Relaxed structures: LaCo2

In LaCo2, the spins of the Co atoms were started parallel, alternating in sign from one plane of Co to the next, or absent. The atoms, the lattice and the sizes of the moments relaxed in each state.

LaCo2 (Fd-3m), spins ferromagnetic, relaxed in PBEsol (VASP):
{"group": "Fd-3m", "origin": 2, "cell": {"a": 7.129}, "sites": [["Co", "16d", 0, 0, 0.5], ["La", "8a", 0.125, 0.125, 0.125]]}

LaCo2 (started in Fd-3m), spins alternating (001) planes, relaxed in PBEsol (VASP):
{"group": "I4_1/amd", "origin": 2, "cell": {"a": 5.042, "c": 7.126}, "sites": [["Co", "8c", 0, 0, 0], ["La", "4b", 0, 0.25, 0.375]]}

LaCo2 (Fd-3m), no spin, relaxed in PBEsol (VASP):
{"group": "Fd-3m", "origin": 2, "cell": {"a": 7.129}, "sites": [["Co", "16d", 0, 0, 0.5], ["La", "8a", 0.125, 0.125, 0.125]]}
